Computed properties of AuCuHg2Si2 (F222)

This crystal was modelled from AuCuZn2Si2 (F222; itself made from Al2Cu by substitution) by replacing Zn by Hg.

The geometry is from PBEsol (Quantum ESPRESSO, 45 Ry cutoff) under symmetry constraints. Values from the machine-learned potential MACE-MPA-0 follow a separate relaxation.

Computing times, on virtual CPUs of a shared server
Method | k-points | One run
PBEsol (Quantum ESPRESSO) | 9×9×9 | 2.5 min on 8 CPUs
MACE-MPA-0 | n/a | under 1 s on 1 CPU
One run is the wall time to compute the 6-atom cell from scratch, at fixed geometry with those k-points, plus any analysis of its bands, orbitals and charges, which differs between methods.

A machine-learned potential finds that this structure, once disturbed, distorts and gains at least 129 meV per atom. The density of states is a broadened average over interpolated bands, and can be 20% or more from the value at the Fermi level itself.

The crystal is orthorhombic (F222). Its primitive cell in extended XYZ format, in Å:
6
Lattice="0 4.1646 4.7647 2.6506 0 4.7647 2.6506 4.1646 0" pbc="T T T"
Si 1.325 2.082 1.054
Si 1.325 2.082 3.711
Cu 2.651 4.165 4.765
Hg 3.976 7.609 7.147
Hg 3.976 4.885 7.147
Au 0 0 0

Formation energy (eV/atom): PBEsol gives 0.228, MACE-MPA-0 gives 0.320
Volume per atom (Å³): PBEsol gives 17.53, MACE-MPA-0 gives 18.60
Density of states at E_F (states/eV per atom): PBEsol gives 0.36

It has no band gap in PBEsol.

At 0 K, MACE-MPA-0 finds a vibration that is very soft or unstable. In PBEsol it is unstable against its elements.